Relaxed structures: Co2NiPtCu6

Superlattices of Co2NiPtCu6 and Ir2NiPtCu6 were built with (010) interfaces. Each has n planes of Co and then n of Ir, and n was varied. Indices refer to the conventional cell of the ordered crystal (Pm). On the hexagonal axes of the simpler crystal in which Pt and Ni aren't told apart, (010) is of the type {11-20}. Each stands free: its atoms and lattice relaxed, so the two kinds of layer share one in-plane lattice. The two pure crystals are given unstrained, in the same structure.

Co2NiPtCu6 (Pm), spin-polarized, relaxed in PBEsol:
{"group": "Pm", "cell": {"a": 4.329, "b": 2.56, "c": 10.459, "beta": 97.09}, "sites": [["Co", "1a", 0.5979, 0, 0.7987], ["Co", "1b", 0.1002, 0.5, 0.7978], ["Cu", "1a", 0.2022, 0, 0.6021], ["Cu", "1a", 0.7997, 0, 0.4073], ["Cu", "1a", 0.9997, 0, 0.992], ["Cu", "1b", 0.3062, 0.5, 0.4039], ["Cu", "1b", 0.4938, 0.5, 0.9953], ["Cu", "1b", 0.701, 0.5, 0.6033], ["Ni", "1a", 0.3997, 0, 0.1998], ["Pt", "1b", 0.8997, 0.5, 0.1998]]}
